Relaxed structures: UO2

One point defect at a time was put into UO2: O vacancy; O interstitial. The perfect cell has 24 atoms. In each cell the atoms and the lattice relaxed.

A neutral O vacancy in UO2 (Fm-3m), 24-atom cell, spin-polarized, relaxed in PBEsol (VASP):
{"group": "F-43m", "cell": {"a": 10.692}, "sites": [["O", "4b", 0, 0, 0.5], ["O", "4c", 0.25, 0.25, 0.25], ["O", "4d", 0.25, 0.25, 0.75], ["O", "24f", 0, 0, 0.2426], ["O", "24g", 0.0006, 0.25, 0.75], ["U", "16e", 0.1253, 0.1253, 0.6253], ["U", "16e", 0.1264, 0.1264, 0.1264]]}

A neutral O vacancy in UO2 (Fm-3m), 24-atom cell, spin-polarized, relaxed in r2SCAN (VASP):
{"group": "F-43m", "cell": {"a": 10.801}, "sites": [["O", "4b", 0, 0, 0.5], ["O", "4c", 0.25, 0.25, 0.25], ["O", "4d", 0.25, 0.25, 0.75], ["O", "24f", 0, 0, 0.2422], ["O", "24g", 0.0004, 0.25, 0.75], ["U", "16e", 0.1254, 0.1254, 0.6254], ["U", "16e", 0.1268, 0.1268, 0.1268]]}

A neutral O interstitial in UO2 (Fm-3m), 24-atom cell, spin-polarized, relaxed in PBEsol (VASP):
{"group": "Fm-3m", "cell": {"a": 10.694}, "sites": [["O", "4b", 0, 0, 0.5], ["O", "32f", 0.1241, 0.1241, 0.1241], ["O", "32f", 0.1319, 0.1319, 0.3681], ["U", "8c", 0.25, 0.25, 0.25], ["U", "24e", 0, 0, 0.2569]]}
